Computed properties of Hf2TaTiO8 (P-4m2)

Hf2TaTiO8 was modelled from Hf2ZrTiO8 (P-4m2; itself made from ZrO2 by substitution) by replacing Zr by Ta.

PBE: plane-wave DFT (GPAW), gave the structure
MACE-MPA-0: machine-learned potential, relaxed for itself

Computing times, on virtual CPUs of a shared server
Method | k-points | One run
PBE (GPAW) | 9×9×3 | 4.1 min on 8 CPUs
r2SCAN (VASP) | 9×9×3 | not given
MACE-MPA-0 | n/a | under 1 s on 1 CPU
One run is the wall time to compute the 12-atom cell from scratch, at fixed geometry with those k-points, plus any analysis of its bands, orbitals and charges, which differs between methods.

A machine-learned potential finds that this structure, once disturbed, distorts and gains at least 54 meV per atom. PBE often misses the gap of magnetic compounds like this one. The spins were started parallel, and another order may lie lower.

The crystal is tetragonal (P-4m2). Its primitive cell in extended XYZ format, in Å:
12
Lattice="3.5551 0 0 0 3.5551 0 0 0 10.3425" pbc="T T T"
O 0 1.778 9.4
O 0 1.778 1.537
O 1.778 0 0.943
O 1.778 0 8.805
O 0 1.778 4.19
O 0 1.778 6.723
O 1.778 0 6.153
O 1.778 0 3.619
Ti 1.778 1.778 5.171
Ta 1.778 1.778 0
Hf 0 0 7.652
Hf 0 0 2.691

Property | PBE | MACE-MPA-0
Formation energy (eV/atom) | −3.005 | −3.283
Spin moment per atom (μB) | 0.05 | n/a
Volume per atom (Å³) | 10.89 | 10.87

It has no band gap in PBE, and the states at the Fermi level are mainly Ti d and Ta d. Local-orbital PBE in the program CP2K has no result, as it didn't converge within the allowed steps.

At 0 K, MACE-MPA-0 finds it unstable, with imaginary vibration at the zone centre (down to 130i cm⁻¹).